Computed properties of AlSb2PTe5 (P3m1)

AlSb2PTe5 was modelled from AlSb2BiTe5 (P3m1; itself made from Ge2As2Te5 by substitution) by replacing Bi by P.

We optimised the atoms and lattice with plane-wave rev-vdW-DF2 in VASP, keeping the symmetry.

Computing times, on virtual CPUs of a shared server
Method | k-points | One run
rev-vdW-DF2 (VASP) | 9×9×2 | 2.9 min on 4 CPUs
One run is the wall time to compute the 9-atom cell from scratch, at fixed geometry with those k-points, plus any analysis of its bands, orbitals and charges, which differs between methods.

The density of states is a broadened average over interpolated bands, and can be 20% or more from the value at the Fermi level itself. The orbitals' densities at the program's own Fermi level add up to more than the rev-vdW-DF2 density of states. Two such values in three are over 10% too low, and some by half. The formation energy's elemental references include orthorhombic P.

data_AlSb2PTe5
_symmetry_space_group_name_H-M 'P3m1'
_symmetry_Int_Tables_number 156
_cell_length_a 4.21
_cell_length_b 4.21
_cell_length_c 16.888
_cell_angle_alpha 90
_cell_angle_beta 90
_cell_angle_gamma 120
loop_
_atom_site_label
_atom_site_fract_x
_atom_site_fract_y
_atom_site_fract_z
Al1 0.6667 0.3333 0.5966
Sb1 0 0 0.1894
Sb2 0 0 0.8161
Te1 0.6667 0.3333 0.3079
Te2 0.3333 0.6667 0.0827
Te3 0.6667 0.3333 0.9199
Te4 0 0 0.4941
Te5 0.3333 0.6667 0.6881
P1 0.3333 0.6667 0.4052

Method | Formation energy (eV/atom) | Volume per atom (Å³) | Density of states at E_F (states/eV per atom)
rev-vdW-DF2 | −0.041 | 28.81 | 0.20

It has no band gap in rev-vdW-DF2.